Relaxed structures: C

In pure C, one C atom in 54 was replaced by N, Al or Si. All runs used one cell of 54 atoms, in which the atoms and the lattice relaxed.

Al substituting for C in C (Fd-3m), 1 in 54, relaxed in PBE (VASP):
{"group": "F-43m", "cell": {"a": 10.841}, "sites": [["Al", "4a", 0, 0, 0], ["C", "4c", 0.25, 0.25, 0.25], ["C", "16e", 0.0832, 0.0832, 0.5832], ["C", "16e", 0.0954, 0.0954, 0.9046], ["C", "16e", 0.1665, 0.1665, 0.6665], ["C", "16e", 0.1665, 0.1665, 0.3335], ["C", "24f", 0, 0, 0.3335], ["C", "24g", 0.0826, 0.25, 0.75], ["C", "48h", 0.0014, 0.1684, 0.8316], ["C", "48h", 0.0831, 0.0831, 0.2503]]}
